Relaxed structures: HfNbTi2O8

Hydrostatic pressure was applied to HfNbTi2O8. The atoms and the lattice relaxed at each pressure.

HfNbTi2O8 (Cmm2), at 2.5 GPa, spin-polarized, relaxed in PBEsol (VASP):
{"group": "Cmm2", "cell": {"a": 6.592, "b": 6.661, "c": 6.064}, "sites": [["Hf", "2b", 0, 0.5, 0.9962], ["Nb", "2a", 0, 0, 0.2583], ["O", "4d", 0.1978, 0.5, 0.26], ["O", "4d", 0.2001, 0.5, 0.738], ["O", "4e", 0, 0.1911, 0.9991], ["O", "4e", 0, 0.1982, 0.4997], ["Ti", "2a", 0, 0, 0.7464], ["Ti", "2b", 0, 0.5, 0.5053]]}

HfNbTi2O8 (Cmm2), at 5 GPa, spin-polarized, relaxed in PBEsol (VASP):
{"group": "Cmm2", "cell": {"a": 6.566, "b": 6.633, "c": 6.05}, "sites": [["Hf", "2b", 0, 0.5, 0.996], ["Nb", "2a", 0, 0, 0.2582], ["O", "4d", 0.1978, 0.5, 0.2602], ["O", "4d", 0.2005, 0.5, 0.738], ["O", "4e", 0, 0.1912, 0.9989], ["O", "4e", 0, 0.1987, 0.5001], ["Ti", "2a", 0, 0, 0.7463], ["Ti", "2b", 0, 0.5, 0.5052]]}

HfNbTi2O8 (Cmm2), at 10 GPa, spin-polarized, relaxed in PBEsol (VASP):
{"group": "Cmm2", "cell": {"a": 6.519, "b": 6.583, "c": 6.022}, "sites": [["Hf", "2b", 0, 0.5, 0.9957], ["Nb", "2a", 0, 0, 0.258], ["O", "4d", 0.1979, 0.5, 0.2604], ["O", "4d", 0.2011, 0.5, 0.7379], ["O", "4e", 0, 0.1914, 0.9986], ["O", "4e", 0, 0.1995, 0.5008], ["Ti", "2a", 0, 0, 0.746], ["Ti", "2b", 0, 0.5, 0.505]]}
